Relaxed structures: BP

The crystal structure of BP was changed from zinc blende to P63/mmc or Fmm2. The composition was held, and the atoms and the lattice relaxed within each structure's symmetry.

BP (F-43m), relaxed in PBE+D3(BJ) (VASP):
{"group": "F-43m", "cell": {"a": 4.505}, "sites": [["B", "4a", 0, 0, 0], ["P", "4d", 0.25, 0.25, 0.75]]}

BP (P63/mmc), relaxed in PBE+D3(BJ) (VASP):
{"group": "P6_3/mmc", "cell": {"a": 3.197, "c": 6.931}, "sites": [["B", "2b", 0, 0, 0.25], ["P", "2d", "1/3", "2/3", 0.75]]}

BP (Fmm2), unstable to distortion according to a learned potential, relaxed in PBE+D3(BJ) (VASP):
{"group": "Fmm2", "cell": {"a": 3.201, "b": 7.165, "c": 5.528}, "sites": [["B", "4a", 0, 0, 0.9999], ["P", "4a", 0, 0, 0.3334]]}
